Monoclinic Ac4N2SeO2 from first principles

This crystal was modelled from Ac4N2S3 (C2/m) by replacing S by O, then replacing 33.3% of the O by Se in an ordered pattern.

We optimised the atoms and lattice with plane-wave PBEsol in our DFT code, keeping the symmetry. We then ran the hybrid HSE06 (our DFT code) on the result. For comparison we relaxed it with the machine-learned potential MACE-MPA-0.

Computing times, on virtual CPUs of a shared AMD EPYC server
Method | k-points | One run
PBEsol (our DFT code) | 7×7×7 | 2.2 min on 2 CPUs
TM (VASP) | 7×7×7 | not given
r2SCAN (our DFT code) | 7×7×7 | 2.2 min on 2 CPUs
HSE06 (our DFT code) | 4×4×4 | 97 s on 4 CPUs
DSH (VASP) | 4×4×4 | not given
MACE-MPA-0 | n/a | under 1 s on 1 CPU
One run is the wall time to compute the 9-atom cell from scratch, at fixed geometry with those k-points, plus any analysis of its bands, orbitals and charges, which differs between methods. One run of DSH (VASP) leaves out the run for its permittivity. Semilocal runs correct the energies, forces and stresses of HSE06 (our DFT code) for a coarse k-mesh, and a single run's time leaves them out.

A machine-learned potential finds that this structure, once disturbed, distorts and gains at least 12 meV per atom. Spin-orbit coupling is left out of the properties listed below, though the crystal holds Ac. The HSE06 k-mesh is coarse, which can put its gap about 0.05 eV off.

The crystal is monoclinic (C2/m). Its primitive cell in fractional coordinates:
a, b, c = 3.936, 6.854, 8.609 Å; α, β, γ = 84.62°, 103.21°, 106.69°
N 0.6429 0.923 0.3629
N 0.3571 0.077 0.6371
Se 0 0 0
O 0.8069 0.4512 0.1626
O 0.1931 0.5488 0.8374
Ac 0.7519 0.8505 0.6533
Ac 0.2481 0.1495 0.3467
Ac 0.5912 0.322 0.8603
Ac 0.4088 0.678 0.1397

Property | Method and value
Band gap (eV) | PBEsol gives 0.84, HSE06 gives 1.69
Formation energy (eV/atom) | PBEsol gives −2.038, MACE-MPA-0 gives −2.101
Volume per atom (Å³) | PBEsol gives 24.05, MACE-MPA-0 gives 26.25
Harmonic-mean electron mass (m_e) | PBEsol gives 0.412, HSE06 gives 0.467
Harmonic-mean hole mass (m_e) | PBEsol gives 0.71, HSE06 gives 0.67

In PBEsol the gap is indirect. The hybrid DSH in the program VASP disagrees on the band gap, giving 2.30 eV.

At 0 K, PBEsol finds it unstable against strain.